Sn2Pb2SSe2Te (Pmmm)

This crystal was modelled from Pb4SSe2Te (Pmmm; itself made from Pb2SSe by substitution) by replacing 50% of the Pb by Sn in an ordered pattern.

The geometry is from PBEsol (VASP, 450 eV cutoff) under symmetry constraints. Values from the machine-learned potential PET-OMat-S, LAK (VASP) and PBE (GPAW) follow a separate relaxation.

Computing times, on virtual CPUs of a shared server
Method | k-points | One run
PBEsol (VASP) | 6×4×3 | not given
PBE (GPAW) | 6×4×3 | 2.2 min on 2 CPUs
LAK (VASP) | 6×4×3 | not given
HSE06 (PySCF) | 3×2×2 | not given
PET-OMat-S | n/a | under 1 s on 1 CPU
One run is the wall time to compute the 8-atom cell from scratch, at fixed geometry with those k-points, plus any analysis of its bands, orbitals and charges, which differs between methods.

A machine-learned potential finds that this structure, once disturbed, distorts and gains at least 11 meV per atom. The formation energy's elemental references include the S8 molecule.

{"space_group": "Pmmm (No. 47)", "abc_angstrom": [4.275, 6.099, 8.566], "angles": [90, 90, 90], "sites": [["S", "1g", 0, 0.5, 0.5], ["Se", "2s", 0.5, 0, 0.2506], ["Te", "1e", 0, 0.5, 0], ["Sn", "1a", 0, 0, 0], ["Pb", "2t", 0.5, 0.5, 0.2708], ["Sn", "1c", 0, 0, 0.5]]}

The polar vibrations of monochalcogenides of Ge, Sn or Pb are sensitive to the pseudopotential, the basis and, with a narrow gap or none, the k-mesh. Under one functional, two programs can differ on them by tens of cm⁻¹, and even on whether the cell is stable, so a difference between methods needn't come from the functional. At 0 K, PBEsol finds it unstable, with imaginary vibration at the zone centre (down to 108i cm⁻¹).

Method | Formation energy (eV/atom) | Volume per atom (Å³) | Bulk modulus (GPa)
PBEsol | −0.430 | 27.92 | n/a
PET-OMat-S | −0.437 | 29.59 | 46
LAK | −0.452 | 31.10 | n/a
PBE | −0.426 | 29.39 | n/a

It has no band gap in PBEsol.